Relaxed structures: La2RuFeSi2

In La2RuFeSi2, a fraction x of the Fe atoms was replaced by Mn. Every composition used one cell of 12 atoms with 2 of these sites, and the atoms and the lattice relaxed.

La2RuFeSi2 (P-4m2), relaxed in PBE (Quantum ESPRESSO):
{"group": "P-4m2", "cell": {"a": 4.177, "c": 7.198}, "sites": [["Fe", "1b", 0.5, 0.5, 0], ["La", "2g", 0, 0.5, 0.6874], ["Ru", "1a", 0, 0, 0], ["Si", "2g", 0, 0.5, 0.1615]]}

La2RuMnSi2 (P-4m2), spin-polarized, relaxed in PBE (Quantum ESPRESSO):
{"group": "P-4m2", "cell": {"a": 4.132, "c": 7.46}, "sites": [["La", "2g", 0, 0.5, 0.6799], ["Mn", "1b", 0.5, 0.5, 0], ["Ru", "1a", 0, 0, 0], ["Si", "2g", 0, 0.5, 0.176]]}
